Relaxed structures: LiSr3TaO6

One point defect at a time was put into LiSr3TaO6: Ta-on-Li antisite; Sr vacancy; Ta vacancy. The perfect cell has 44 atoms. Its lattice was held, and the atoms relaxed.

LiSr3TaO6 (R-3c), relaxed in PBEsol:
{"group": "R-3c", "cell": {"a": 9.747, "c": 11.127}, "sites": [["Li", "6a", 0, 0, 0.25], ["O", "36f", 0.025, 0.1773, 0.3954], ["Sr", "18e", 0, 0.3523, 0.25], ["Ta", "6b", 0, 0, 0]]}

A neutral Ta-on-Li antisite in LiSr3TaO6 (R-3c), 44-atom cell, spin-polarized, relaxed in PBEsol:
{"group": "R32", "cell": {"a": 9.747, "c": 22.254}, "sites": [["Li", "3b", 0, 0, 0.5], ["Li", "6c", 0, 0, 0.2536], ["O", "18f", 0.0203, 0.8439, 0.4273], ["O", "18f", 0.0205, 0.1733, 0.6779], ["O", "18f", 0.0231, 0.8506, 0.93], ["O", "18f", 0.0242, 0.1783, 0.1776], ["Sr", "9d", 0, 0.6467, 0], ["Sr", "9e", 0, 0.6491, 0.5], ["Sr", "18f", 0.0002, 0.354, 0.7483], ["Ta", "3a", 0, 0, 0], ["Ta", "6c", 0, 0, 0.1283], ["Ta", "6c", 0, 0, 0.3752]]}

A neutral Sr vacancy in LiSr3TaO6 (R-3c), 44-atom cell, spin-polarized, relaxed in PBEsol:
{"group": "C2", "cell": {"a": 15.867, "b": 9.747, "c": 9.311, "beta": 122.04}, "sites": [["Li", "2a", 0, 0.8712, 0], ["Li", "2b", 0, 0.3053, 0.5], ["Li", "4c", 0.2456, 0.3866, 0.2534], ["O", "4c", 0.01, 0.9428, 0.2235], ["O", "4c", 0.0177, 0.4355, 0.7572], ["O", "4c", 0.0866, 0.7109, 0.9568], ["O", "4c", 0.0907, 0.2171, 0.4565], ["O", "4c", 0.1005, 0.765, 0.6783], ["O", "4c", 0.1024, 0.279, 0.1688], ["O", "4c", 0.1538, 0.9709, 0.0884], ["O", "4c", 0.1541, 0.4852, 0.5788], ["O", "4c", 0.1616, 0.5474, 0.295], ["O", "4c", 0.1836, 0.0321, 0.8242], ["O", "4c", 0.2334, 0.8204, 0.5086], ["O", "4c", 0.234, 0.3016, 0.9914], ["Sr", "2a", 0, 0.5238, 0], ["Sr", "4c", 0.0733, 0.1949, 0.8955], ["Sr", "4c", 0.0759, 0.7083, 0.405], ["Sr", "4c", 0.1725, 0.0541, 0.3559], ["Sr", "4c", 0.1759, 0.5495, 0.8527], ["Sr", "4c", 0.2474, 0.7298, 0.2493], ["Ta", "4c", 0.1236, 0.3811, 0.3766], ["Ta", "4c", 0.1252, 0.8762, 0.8685]]}

A neutral Ta vacancy in LiSr3TaO6 (R-3c), 44-atom cell, spin-polarized, relaxed in PBEsol:
{"group": "R-3", "cell": {"a": 9.747, "c": 22.254}, "sites": [["Li", "6c", 0, 0, 0.0675], ["Li", "6c", 0, 0, 0.3694], ["O", "18f", 0.0253, 0.1837, 0.7993], ["O", "18f", 0.0268, 0.1739, 0.3031], ["O", "18f", 0.0281, 0.8303, 0.0508], ["O", "18f", 0.0288, 0.8496, 0.5516], ["Sr", "18f", 0.0015, 0.3577, 0.8742], ["Sr", "18f", 0.0061, 0.649, 0.6259], ["Ta", "3b", 0, 0, 0.5], ["Ta", "6c", 0, 0, 0.2451]]}
